Monoclinic Mg2Ag5 from first principles

The starting structure is that of Ag (Fm-3m), with 2/7 of the Ag replaced by Mg in one ordered arrangement.

How was it computed?
The geometry is from PBE (VASP, 450 eV cutoff) under symmetry constraints. Values from the machine-learned potential MACE-MPA-0 follow a separate relaxation.

Computing times, on virtual CPUs of a shared server
Method | k-points | Work | Runs | Total CPU time
PBE (VASP) | 9×9×1 or 10×10×6 | 4 cells of 7 to 21 atoms, relaxed | 16 | 3.6 h
MACE-MPA-0 | n/a | 4 cells of 7 to 21 atoms, relaxed, some with phonons and elastic constants | 69 | 0.7 min
This crystal was computed as one of a series. A total includes any relaxation, mostly from another method's geometry, and further runs for band edges, spin states, other properties or references, whose cells and meshes can differ.

The density of states is a broadened average over interpolated bands, and can be 20% or more from the value at the Fermi level itself.

What does the calculation predict?
Formation energy (eV/atom): PBE gives −0.181, MACE-MPA-0 gives −0.176
Volume per atom (Å³): PBE gives 18.04, MACE-MPA-0 gives 18.18
Bulk modulus (GPa): MACE-MPA-0 gives 70
Density of states at E_F (states/eV per atom): PBE gives 0.27

It has no band gap in PBE.

What is known of its stability?
At 0 K, MACE-MPA-0 finds no imaginary vibration in a supercell of 56 atoms.

Where are the atoms?
The crystal is monoclinic (C2/m). Its primitive cell in extended XYZ format, in Å:
7
Lattice="0 -4.1095 0 -4.6548 2.0547 -0.4622 1.4737 0 -6.4566" pbc="T T T"
Mg -2.792 -2.055 -5.406
Mg -0.39 0 -1.513
Ag -3.245 0 -0.799
Ag 0.064 -2.055 -6.12
Ag -1.036 0 -4.358
Ag 0.737 -2.055 -3.228
Ag -2.145 -2.055 -2.561